VMnP (P4/nmm)

The starting structure is that of NaMnAs (P4/nmm), with As replaced by P and Na replaced by V.

Method
We optimised the atoms and lattice with plane-wave PBE in VASP, keeping the symmetry. For comparison we relaxed it with the machine-learned potential MACE-MPA-0.

Computing times, on virtual CPUs of a shared server
Method | k-points | One run
PBE (VASP) | 11×11×6 | 2.4 min on 4 CPUs
MACE-MPA-0 | n/a | under 1 s on 1 CPU
One run is the wall time to compute the 6-atom cell from scratch, at fixed geometry with those k-points, plus any analysis of its bands, orbitals and charges, which differs between methods.

The density of states is a broadened average over interpolated bands, and can be 20% or more from the value at the Fermi level itself. The formation energy's elemental references include antiferromagnetic fcc Mn and orthorhombic P. The spins were started parallel, and another order may lie lower.

Structure
The crystal is tetragonal (P4/nmm). Its primitive cell in JSON:
{"lattice_angstrom": [[3.4619, 0.0, 0.0], [0.0, 3.4619, 0.0], [0.0, 0.0, 6.0633]], "species": ["P", "P", "V", "V", "Mn", "Mn"], "fractional": [[0.5, 0.0, 0.2606], [0.0, 0.5, 0.7394], [0.5, 0.0, 0.6568], [0.0, 0.5, 0.3432], [0.5, 0.5, 0.0], [0.0, 0.0, 0.0]]}

Stability
At 0 K, MACE-MPA-0 finds it unstable, with imaginary vibration in a supercell of 24 atoms (down to 84i cm⁻¹).

Properties
Formation energy (eV/atom): PBE gives −0.712, MACE-MPA-0 gives −0.676
Spin moment per atom (μB): PBE gives 0.36
Volume per atom (Å³): PBE gives 12.11, MACE-MPA-0 gives 11.78
Bulk modulus (GPa): MACE-MPA-0 gives 179
Density of states at E_F (states/eV per atom): PBE gives 0.77

It has no band gap in PBE, and the states at the Fermi level are mainly V d and Mn d.